Relaxed structures: Zn2SnGeAs4

In Zn2SnGeAs4, a fraction x of the Sn atoms was replaced by Pb. Every composition used one cell of 16 atoms with 2 of these sites, and the atoms and the lattice relaxed.

Zn2SnGeAs4 (C2), relaxed in PBEsol (GPAW):
{"group": "C2", "cell": {"a": 8.133, "b": 11.454, "c": 5.754, "beta": 134.96}, "sites": [["As", "4c", 0.2363, 0.8699, 0.9995], ["As", "4c", 0.237, 0.1301, 0.4736], ["Ge", "2b", 0, 0.75, 0.5], ["Sn", "2a", 0, 0.4999, 0], ["Zn", "2a", 0, 0.0001, 0], ["Zn", "2b", 0, 0.25, 0.5]]}

Zn2SnGeAs4 (C2), relaxed in HSE06 (VASP):
{"group": "C2", "cell": {"a": 8.172, "b": 11.499, "c": 5.778, "beta": 134.99}, "sites": [["As", "4c", 0.2361, 0.8699, 0.4786], ["As", "4c", 0.2427, 0.1301, 0.0065], ["Ge", "2b", 0, 0.75, 0.5], ["Sn", "2a", 0, 0.4999, 0], ["Zn", "2a", 0, 0.0001, 0], ["Zn", "2b", 0, 0.2499, 0.5]]}

Zn2SnGeAs4 (C2), relaxed in PBEsol+D3 (SIESTA):
{"group": "C2", "cell": {"a": 8.093, "b": 11.449, "c": 5.725, "beta": 134.97}, "sites": [["As", "4c", 0.2357, 0.1301, 0.4725], ["As", "4c", 0.2365, 0.8699, 0.001], ["Ge", "2b", 0, 0.75, 0.5], ["Sn", "2a", 0, 0.4999, 0], ["Zn", "2a", 0, 0.0001, 0], ["Zn", "2b", 0, 0.25, 0.5]]}

Zn4SnPbGe2As8 (C2), relaxed in r2SCAN (VASP):
{"group": "C2", "cell": {"a": 8.188, "b": 11.559, "c": 8.194, "beta": 90.01}, "sites": [["As", "4c", 0.0012, 0.3673, 0.2692], ["As", "4c", 0.0026, 0.8696, 0.762], ["As", "4c", 0.2313, 0.134, 0.0026], ["As", "4c", 0.2373, 0.6291, 0.501], ["Ge", "4c", 0.249, 0.2499, 0.2525], ["Pb", "2a", 0, 0.5003, 0], ["Sn", "2b", 0, 0.9996, 0.5], ["Zn", "2a", 0, 0.9995, 0], ["Zn", "2b", 0, 0.5006, 0.5], ["Zn", "4c", 0.2495, 0.7502, 0.2506]]}

Zn4SnPbGe2As8 (C2), relaxed in HSE06 (VASP) (doubtful: the k-mesh, or the interpolation on it, may be too coarse):
{"group": "C2", "cell": {"a": 8.195, "b": 11.523, "c": 8.207, "beta": 90.08}, "sites": [["As", "4c", 0.0023, 0.6322, 0.7327], ["As", "4c", 0.0042, 0.1301, 0.2394], ["As", "4c", 0.2337, 0.8663, 0.9964], ["As", "4c", 0.2393, 0.3707, 0.4971], ["Ge", "4c", 0.2489, 0.7502, 0.7481], ["Pb", "2a", 0, 0.5002, 0], ["Sn", "2b", 0, 0.0007, 0.5], ["Zn", "2a", 0, 0.0006, 0], ["Zn", "2b", 0, 0.4992, 0.5], ["Zn", "4c", 0.249, 0.2501, 0.7488]]}

Zn4SnPbGe2As8 (C2), relaxed in PBEsol+D3 (SIESTA):
{"group": "C2", "cell": {"a": 8.114, "b": 11.539, "c": 8.116, "beta": 90.04}, "sites": [["As", "4c", 0.0007, 0.8693, 0.7633], ["As", "4c", 0.0018, 0.3677, 0.7295], ["As", "4c", 0.229, 0.1339, 0.0003], ["As", "4c", 0.236, 0.6291, 0.499], ["Ge", "4c", 0.2481, 0.2501, 0.2523], ["Pb", "2a", 0, 0.501, 0], ["Sn", "2b", 0, 0.9996, 0.5], ["Zn", "2a", 0, 0.9986, 0], ["Zn", "2b", 0, 0.5009, 0.5], ["Zn", "4c", 0.2487, 0.7499, 0.2508]]}

Zn2PbGeAs4 (C2), relaxed in PBEsol (GPAW):
{"group": "C2", "cell": {"a": 8.179, "b": 11.618, "c": 5.786, "beta": 134.93}, "sites": [["As", "4c", 0.2294, 0.8672, 0.9991], ["As", "4c", 0.231, 0.1327, 0.4611], ["Ge", "2b", 0, 0.75, 0.5], ["Pb", "2a", 0, 0.4998, 0], ["Zn", "2a", 0, 0.0004, 0], ["Zn", "2b", 0, 0.25, 0.5]]}

Zn2PbGeAs4 (C2), relaxed in r2SCAN (VASP):
{"group": "C2", "cell": {"a": 8.214, "b": 11.649, "c": 5.81, "beta": 134.96}, "sites": [["As", "4c", 0.229, 0.867, 0.9962], ["As", "4c", 0.233, 0.133, 0.4619], ["Ge", "2b", 0, 0.7502, 0.5], ["Pb", "2a", 0, 0.5001, 0], ["Zn", "2a", 0, 0.9999, 0], ["Zn", "2b", 0, 0.2498, 0.5]]}

Zn2PbGeAs4 (C2), relaxed in HSE06 (VASP) (doubtful: the k-mesh, or the interpolation on it, may be too coarse):
{"group": "C2", "cell": {"a": 8.23, "b": 11.591, "c": 5.818, "beta": 134.98}, "sites": [["As", "4c", 0.2299, 0.1326, 0.9929], ["As", "4c", 0.2374, 0.8674, 0.4675], ["Ge", "2b", 0, 0.25, 0.5], ["Pb", "2a", 0, 0.5001, 0], ["Zn", "2a", 0, 0.9998, 0], ["Zn", "2b", 0, 0.7501, 0.5]]}

Zn2PbGeAs4 (C2), relaxed in PBEsol+D3 (SIESTA):
{"group": "C2", "cell": {"a": 8.13, "b": 11.616, "c": 5.751, "beta": 134.93}, "sites": [["As", "4c", 0.2294, 0.1328, 0.4597], ["As", "4c", 0.2295, 0.867, 0.0006], ["Ge", "2b", 0, 0.7499, 0.5], ["Pb", "2a", 0, 0.4998, 0], ["Zn", "2a", 0, 0.0004, 0], ["Zn", "2b", 0, 0.2502, 0.5]]}
